Relaxed structures: GdPdAl

Films of GdPdAl with (10-10) faces were cut to different thicknesses. Each has the bulk's composition, and bare surfaces. The in-plane lattice was held at the bulk's, and all atoms relaxed.

GdPdAl (P-62m), spin-polarized, relaxed in PBEsol:
{"group": "P-62m", "cell": {"a": 7.039, "c": 4.114}, "sites": [["Al", "3g", 0, 0.2352, 0.5], ["Gd", "3f", 0, 0.5816, 0], ["Pd", "1a", 0, 0, 0], ["Pd", "2d", "1/3", "2/3", 0.5]]}

The (10-10) surface of GdPdAl (P-62m), 6.2 Å film, spin-polarized, relaxed in PBEsol:
9
Lattice="4.1138 0 0 0 7.0391 0 0 0 18.157" pbc="T T F"
Gd 0 4.991 6.659
Pd 2.057 7.016 7.195
Al 2.057 2.624 7.681
Gd 0 0.594 9.078
Pd 0 3.645 9.078
Al 2.057 5.213 9.078
Al 2.057 2.624 10.476
Pd 2.057 7.016 10.962
Gd 0 4.991 11.498

The (10-10) surface of GdPdAl (P-62m), 12.4 Å film, spin-polarized, relaxed in PBEsol:
18
Lattice="4.1138 0 0 0 7.0391 0 0 0 24.3349" pbc="T T F"
Gd 0 4.942 6.699
Pd 2.057 6.995 7.233
Al 2.057 2.632 7.696
Gd 0 0.59 9.089
Al 2.057 5.191 9.112
Pd 0 3.582 9.162
Al 2.057 2.7 10.545
Pd 2.057 0.021 11.154
Gd 0 5.023 11.674
Gd 0 1.504 12.661
Pd 2.057 3.54 13.181
Al 2.057 6.219 13.79
Pd 0 0.062 15.173
Al 2.057 1.671 15.223
Gd 0 4.109 15.246
Al 2.057 6.152 16.639
Pd 2.057 3.476 17.102
Gd 0 1.423 17.635

The (10-10) surface of GdPdAl (P-62m), 18.5 Å film, spin-polarized, relaxed in PBEsol:
27
Lattice="4.1138 0 0 0 7.0391 0 0 0 30.5127" pbc="T T F"
Gd 0 4.94 6.751
Pd 2.057 6.992 7.273
Al 2.057 2.63 7.749
Gd 0 0.586 9.131
Pd 0 3.579 9.21
Al 2.057 5.188 9.155
Al 2.057 2.689 10.59
Pd 2.057 0.015 11.185
Gd 0 5.021 11.725
Gd 0 1.478 12.711
Pd 2.057 3.525 13.214
Al 2.057 6.224 13.824
Pd 0 0.006 15.256
Al 2.057 1.664 15.256
Gd 0 4.104 15.256
Al 2.057 6.224 16.688
Pd 2.057 3.525 17.299
Gd 0 1.478 17.802
Gd 0 5.021 18.788
Pd 2.057 0.015 19.328
Al 2.057 2.689 19.923
Pd 0 3.579 21.303
Gd 0 0.586 21.382
Al 2.057 5.188 21.358
Al 2.057 2.63 22.764
Pd 2.057 6.992 23.24
Gd 0 4.94 23.761
